Computed properties of MgZn6O7 (R3m)

The starting structure is that of ZnO (F-43m), with 1/7 of the Zn replaced by Mg in one ordered arrangement.

We optimised the atoms and lattice with plane-wave PBEsol in VASP, keeping the symmetry. For comparison we relaxed it with the machine-learned potential SevenNet-0+D3(BJ).

Computing times, on virtual CPUs of a shared server
Method | k-points | One run
PBEsol (VASP) | 9×9×9 | 3.1 min on 8 CPUs
SevenNet-0+D3(BJ) | n/a | under 1 s on 1 CPU
One run is the wall time to compute the 14-atom cell from scratch, at fixed geometry with those k-points, plus any analysis of its bands, orbitals and charges, which differs between methods.

Property | Method and value
Band gap (eV) | PBEsol gives 0.78
Formation energy (eV/atom) | PBEsol gives −1.655, SevenNet-0+D3(BJ) gives −1.654
Volume per atom (Å³) | PBEsol gives 11.85, SevenNet-0+D3(BJ) gives 12.12
Bulk modulus (GPa) | SevenNet-0+D3(BJ) gives 133

In PBEsol the gap is direct; the valence edge is mainly O p and Zn d; the conduction edge is mainly Zn s and O s.

A sample of this composition has been made, with a cell that fits P63mc (Farmer et al., 2023).

At 0 K, SevenNet-0+D3(BJ) finds no imaginary vibration in a supercell of 56 atoms.

{"space_group": "R3m (No. 160, hexagonal axes)", "abc_angstrom": [3.227, 3.227, 55.179], "angles": [90, 90, 120], "sites": [["O", "3a", 0, 0, 0.6786], ["O", "3a", 0, 0, 0.3929], ["O", "3a", 0, 0, 0.1075], ["O", "3a", 0, 0, 0.8211], ["O", "3a", 0, 0, 0.5356], ["O", "3a", 0, 0, 0.2499], ["O", "3a", 0, 0, 0.9642], ["Mg", "3a", 0, 0, 0.1433], ["Zn", "3a", 0, 0, 0], ["Zn", "3a", 0, 0, 0.7144], ["Zn", "3a", 0, 0, 0.4286], ["Zn", "3a", 0, 0, 0.8569], ["Zn", "3a", 0, 0, 0.5714], ["Zn", "3a", 0, 0, 0.2857]]}